Relaxed structures: TaCu2Al

One point defect at a time was put into TaCu2Al: Al vacancy; Ta-on-Al antisite; Al-on-Ta antisite. The perfect cell has 32 atoms. Its lattice was held, and the atoms relaxed.

A neutral Al vacancy in TaCu2Al (P4mm), 32-atom cell, relaxed in r2SCAN:
{"group": "I4mm", "cell": {"a": 7.985, "c": 13.896}, "sites": [["Al", "2a", 0, 0, 0.8855], ["Al", "4b", 0, 0.5, 0.3905], ["Al", "8c", 0.2498, 0.2498, 0.3884], ["Cu", "2a", 0, 0, 0.1127], ["Cu", "2a", 0, 0, 0.6123], ["Cu", "4b", 0, 0.5, 0.1061], ["Cu", "8c", 0.2491, 0.2491, 0.6083], ["Cu", "8d", 0, 0.2397, 0.497], ["Cu", "8d", 0, 0.2456, 0.0023], ["Ta", "8d", 0, 0.2483, 0.2461], ["Ta", "8d", 0, 0.2517, 0.7416]]}

A neutral Al vacancy in TaCu2Al (P4mm), 32-atom cell, relaxed in PBEsol:
{"group": "I4mm", "cell": {"a": 7.957, "c": 13.851}, "sites": [["Al", "2a", 0, 0, 0.8852], ["Al", "4b", 0, 0.5, 0.3902], ["Al", "8c", 0.2487, 0.2487, 0.388], ["Cu", "2a", 0, 0, 0.1126], ["Cu", "2a", 0, 0, 0.6131], ["Cu", "4b", 0, 0.5, 0.1066], ["Cu", "8c", 0.2492, 0.2492, 0.6088], ["Cu", "8d", 0, 0.2395, 0.4977], ["Cu", "8d", 0, 0.2458, 0.0022], ["Ta", "8d", 0, 0.2483, 0.2452], ["Ta", "8d", 0, 0.2519, 0.7415]]}

A neutral Al vacancy in TaCu2Al (P4mm), 32-atom cell, relaxed in r2SCAN+SOC:
{"group": "I4mm", "cell": {"a": 7.995, "c": 13.855}, "sites": [["Al", "2a", 0, 0, 0.8854], ["Al", "4b", 0, 0.5, 0.3906], ["Al", "8c", 0.2499, 0.2499, 0.8884], ["Cu", "2a", 0, 0, 0.1129], ["Cu", "2a", 0, 0, 0.6123], ["Cu", "4b", 0, 0.5, 0.106], ["Cu", "8c", 0.2491, 0.2491, 0.6083], ["Cu", "8d", 0, 0.2395, 0.4969], ["Cu", "8d", 0, 0.2455, 0.0024], ["Ta", "8d", 0, 0.2483, 0.2462], ["Ta", "8d", 0, 0.2517, 0.7413]]}

A neutral Ta-on-Al antisite in TaCu2Al (P4mm), 32-atom cell, relaxed in r2SCAN:
{"group": "I4mm", "cell": {"a": 7.985, "c": 13.896}, "sites": [["Al", "2a", 0, 0, 0.8915], ["Al", "4b", 0, 0.5, 0.3863], ["Al", "8c", 0.2499, 0.2499, 0.8881], ["Cu", "2a", 0, 0, 0.1059], ["Cu", "2a", 0, 0, 0.6059], ["Cu", "4b", 0, 0.5, 0.1109], ["Cu", "8c", 0.2476, 0.2476, 0.6078], ["Cu", "8d", 0, 0.2511, 0.0017], ["Cu", "8d", 0, 0.2586, 0.5023], ["Ta", "2a", 0, 0, 0.3855], ["Ta", "8d", 0, 0.2472, 0.7437], ["Ta", "8d", 0, 0.2508, 0.242]]}

A neutral Ta-on-Al antisite in TaCu2Al (P4mm), 32-atom cell, relaxed in PBEsol:
{"group": "I4mm", "cell": {"a": 7.957, "c": 13.851}, "sites": [["Al", "2a", 0, 0, 0.891], ["Al", "4b", 0, 0.5, 0.3859], ["Al", "8c", 0.25, 0.25, 0.3877], ["Cu", "2a", 0, 0, 0.1065], ["Cu", "2a", 0, 0, 0.6062], ["Cu", "4b", 0, 0.5, 0.1114], ["Cu", "8c", 0.2477, 0.2477, 0.6085], ["Cu", "8d", 0, 0.2512, 0.002], ["Cu", "8d", 0, 0.2584, 0.5026], ["Ta", "2a", 0, 0, 0.385], ["Ta", "8d", 0, 0.2473, 0.7433], ["Ta", "8d", 0, 0.2505, 0.2417]]}

A neutral Ta-on-Al antisite in TaCu2Al (P4mm), 32-atom cell, relaxed in r2SCAN+SOC:
{"group": "I4mm", "cell": {"a": 7.995, "c": 13.855}, "sites": [["Al", "2a", 0, 0, 0.8914], ["Al", "4b", 0, 0.5, 0.3863], ["Al", "8c", 0.25, 0.25, 0.888], ["Cu", "2a", 0, 0, 0.106], ["Cu", "2a", 0, 0, 0.6059], ["Cu", "4b", 0, 0.5, 0.1109], ["Cu", "8c", 0.2477, 0.2477, 0.6079], ["Cu", "8d", 0, 0.2511, 0.0017], ["Cu", "8d", 0, 0.2586, 0.5024], ["Ta", "2a", 0, 0, 0.3857], ["Ta", "8d", 0, 0.2472, 0.7437], ["Ta", "8d", 0, 0.2509, 0.242]]}

A neutral Al-on-Ta antisite in TaCu2Al (P4mm), 32-atom cell, relaxed in r2SCAN:
{"group": "I4mm", "cell": {"a": 7.985, "c": 13.896}, "sites": [["Al", "2a", 0, 0, 0.2186], ["Al", "8d", 0, 0.247, 0.3891], ["Al", "8d", 0, 0.2503, 0.8884], ["Cu", "2a", 0, 0, 0.5087], ["Cu", "2a", 0, 0, 0.9991], ["Cu", "4b", 0, 0.5, 0.0003], ["Cu", "8c", 0.2474, 0.2474, 0.5011], ["Cu", "8d", 0, 0.2534, 0.1066], ["Cu", "8d", 0, 0.2536, 0.6122], ["Ta", "2a", 0, 0, 0.7428], ["Ta", "4b", 0, 0.5, 0.2448], ["Ta", "8c", 0.245, 0.245, 0.2442]]}

A neutral Al-on-Ta antisite in TaCu2Al (P4mm), 32-atom cell, relaxed in PBEsol:
{"group": "I4mm", "cell": {"a": 7.957, "c": 13.851}, "sites": [["Al", "2a", 0, 0, 0.2176], ["Al", "8d", 0, 0.2471, 0.3887], ["Al", "8d", 0, 0.2502, 0.888], ["Cu", "2a", 0, 0, 0.5088], ["Cu", "2a", 0, 0, 0.9998], ["Cu", "4b", 0, 0.5, 0.0003], ["Cu", "8c", 0.2474, 0.2474, 0.5016], ["Cu", "8d", 0, 0.2535, 0.6128], ["Cu", "8d", 0, 0.2544, 0.1069], ["Ta", "2a", 0, 0, 0.7425], ["Ta", "4b", 0, 0.5, 0.2444], ["Ta", "8c", 0.245, 0.245, 0.2439]]}

A neutral Al-on-Ta antisite in TaCu2Al (P4mm), 32-atom cell, relaxed in r2SCAN+SOC:
{"group": "I4mm", "cell": {"a": 7.995, "c": 13.855}, "sites": [["Al", "2a", 0, 0, 0.2188], ["Al", "8d", 0, 0.247, 0.3891], ["Al", "8d", 0, 0.2502, 0.8884], ["Cu", "2a", 0, 0, 0.509], ["Cu", "2a", 0, 0, 0.9991], ["Cu", "4b", 0, 0.5, 0.0003], ["Cu", "8c", 0.2474, 0.2474, 0.5012], ["Cu", "8d", 0, 0.2535, 0.1065], ["Cu", "8d", 0, 0.2537, 0.6123], ["Ta", "2a", 0, 0, 0.7428], ["Ta", "4b", 0, 0.5, 0.2448], ["Ta", "8c", 0.245, 0.245, 0.2441]]}
